Relaxed structures: WRu5Al4

Films of WRu5Al4 were cut with (110) or (101) faces. Each has the bulk's composition, and bare surfaces. Indices refer to the conventional cell of the ordered crystal (P4/mmm). On the cubic axes of the simpler crystal in which Al and W aren't told apart, (110) is of the type {110} and (101) is of the type {510}. The in-plane lattice was held at the bulk's, and all atoms relaxed.

The (110) surface of WRu5Al4 (P4/mmm), 8.4 Å film, relaxed in r2SCAN:
40
Lattice="15.0956 0 0 0 4.2442 0 0 0 19.3314" pbc="T T F"
W 0 2.122 6.382
Al 3.049 2.122 6.408
Al 12.047 2.122 6.408
Ru 4.536 0 6.499
Ru 7.548 0 6.54
Ru 10.559 0 6.499
Ru 1.503 0 6.557
Ru 13.593 0 6.557
Al 6.033 2.122 6.57
Al 9.062 2.122 6.57
W 0 0 8.526
Al 3.124 0 8.585
Al 6.025 0 8.614
Al 9.071 0 8.614
Al 11.971 0 8.585
Ru 1.493 2.122 8.601
Ru 4.481 2.122 8.611
Ru 7.548 2.122 8.64
Ru 10.615 2.122 8.611
Ru 13.603 2.122 8.601
Ru 1.493 0 10.731
Ru 4.481 0 10.72
Ru 7.548 0 10.692
Ru 10.615 0 10.72
Ru 13.603 0 10.731
Al 3.124 2.122 10.746
Al 6.025 2.122 10.717
Al 9.071 2.122 10.717
Al 11.971 2.122 10.746
W 0 2.122 10.806
Al 6.033 0 12.762
Al 9.062 0 12.762
Ru 1.503 2.122 12.775
Ru 4.536 2.122 12.833
Ru 7.548 2.122 12.792
Ru 10.559 2.122 12.833
Ru 13.593 2.122 12.775
W 0 0 12.95
Al 3.049 0 12.923
Al 12.047 0 12.923

The (101) surface of WRu5Al4 (P4/mmm), 11.7 Å film, relaxed in r2SCAN:
40
Lattice="15.391 0 0 0 3.0011 0 0 0 24.1409" pbc="T T F"
Al 8.64 0 6.708
Ru 1.186 1.501 6.68
Al 11.77 0 7.207
Ru 4.387 1.501 7.185
W 14.955 0 7.641
Ru 6.913 1.501 7.647
Ru 10.045 1.501 8.102
Al 2.6 0 8.253
Ru 13.044 1.501 8.781
Al 5.319 0 9.012
Al 8.244 0 9.412
Ru 0.65 1.501 9.444
Al 11.139 0 9.929
Ru 3.552 1.501 10.052
Ru 6.535 1.501 10.643
W 14.246 0 10.663
Ru 9.475 1.501 11.123
Al 1.945 0 11.275
Ru 12.366 1.501 11.729
Al 4.762 0 11.804
Al 7.745 0 12.337
Ru 0.141 1.501 12.412
Al 10.561 0 12.866
Ru 3.032 1.501 13.018
W 13.652 0 13.478
Ru 5.972 1.501 13.498
Ru 8.954 1.501 14.089
Al 1.368 0 14.212
Al 4.263 0 14.729
Ru 11.857 1.501 14.697
Al 7.188 0 15.129
Ru 14.854 1.501 15.36
Al 9.907 0 15.888
Ru 2.462 1.501 16.039
W 12.943 0 16.5
Ru 5.594 1.501 16.494
Al 0.737 0 16.933
Ru 8.12 1.501 16.956
Al 3.867 0 17.433
Ru 11.321 1.501 17.461
